Crystal record: Li2NiV3O10 (Pm)

The starting structure is that of LiV2O5 (Pm), with the V on one of its sites replaced by Ni.

VASP relaxed the atoms and the lattice in PBE+U, with PBE PAW potentials (Li_sv, O, V_pv, Ni_pv), a 520 eV cutoff, Gaussian smearing of 0.05 eV, U = 3.25 eV on V d, U = 6.2 eV on Ni d and 5×7×2 k-points along the computed cell's own vectors. r2SCAN was run once at that geometry, with no U, from the same starting spins. The spins are collinear and spin–orbit coupling is left out, so no moment has an orbital part. An atom's moment is the part within a sphere round it, so the atoms' moments needn't add up to the cell's. In a test, such moments on V to Ni lay typically 0.2 to 0.4 μB from measured ordered moments.

Computing times, on virtual CPUs of a shared Intel Xeon server
Method | k-points | Work | Runs | Total CPU time
PBE+U (VASP) | 5×7×2 | 1 cell of 16 atoms, relaxed | 14 | 2.7 h
r2SCAN (VASP) | 5×7×2 | 1 cell of 16 atoms, fixed geometry | 1 | 31 min
A total includes any relaxation, mostly from another method's geometry, and further runs for band edges, spin states, other properties or references, whose cells and meshes can differ.

A machine-learned potential finds that the relaxed structure, once disturbed, distorts and gains about 11 meV per atom or more. The atoms moved far, or the cell changed much in shape, as it relaxed. So its bonds may not be those of the starting structure. The PBE+U formation energy is against the pure elements, each relaxed by the same method but with no U on V or Ni. It includes the fitted corrections of Wang et al. (2021) that the Materials Project uses: −0.687 eV for each O, −1.700 eV for each V and −2.541 eV for each Ni. In a test on known compounds, such values lay typically 0.05 eV per atom from measured enthalpies, and over 0.18 in one case of ten. It doesn't show whether the crystal is stable against other compounds.

The crystal is monoclinic, Pm (No. 6), with a = 4.940 Å, b = 3.480 Å, c = 11.960 Å, β = 94.7°. These and the sites are of the conventional cell, and the computed one has 16 atoms.

Element | Site | Position | Spin moment in PBE+U (μB) | Spin moment in r2SCAN (μB)
Li | 1a | 0.6377, 0, 0.6593 | 0.00 | 0.00
Li | 1b | 0.3106, 1/2, 0.2778 | 0.00 | 0.00
O | 1a | 0.5843, 0, 0.1200 | 0.00 | 0.00
O | 1b | 0.4651, 1/2, 0.6283 | 0.50 | 0.56
O | 1b | 0.3973, 1/2, 0.8990 | 0.02 | 0.02
O | 1a | 0.5905, 0, 0.3648 | 0.00 | 0.00
O | 1a | 0.9554, 0, 0.9368 | 0.00 | 0.00
O | 1b | 0.0502, 1/2, 0.4024 | 0.01 | 0.02
O | 1b | 0.0210, 1/2, 0.0754 | 0.00 | 0.00
O | 1a | 0.9593, 0, 0.5564 | 0.14 | 0.17
O | 1b | 0.9520, 1/2, 0.7557 | 0.11 | 0.13
O | 1a | 0.0631, 0, 0.2476 | 0.00 | 0.00
V | 1b | 0.0697, 1/2, 0.8978 | 0.02 | −0.01
V | 1a | 0.9080, 0, 0.1053 | 0.00 | 0.00
V | 1a | 0.9196, 0, 0.3987 | 0.02 | 0.03
Ni | 1b | 0.1162, 1/2, 0.6174 | 2.00 | 1.86

Net spin moment of the 16-atom cell: PBE+U gives 3.00 μB, r2SCAN gives 3.01 μB
Formation energy: PBE+U gives −2.056 eV/atom
Volume: PBE+U gives 12.81 Å³ per atom

In PBE+U the state given has parallel spins, and a gap at the computed k-points. Its spins started with sizes of 3 μB on V and 1 μB on Ni. The crystal was relaxed from a start with parallel spins. No other order was tried, so the true one is left open. The relaxation kept the symmetry of the atoms and their starting spins. Any distortions of under 0.02 Å were then averaged out.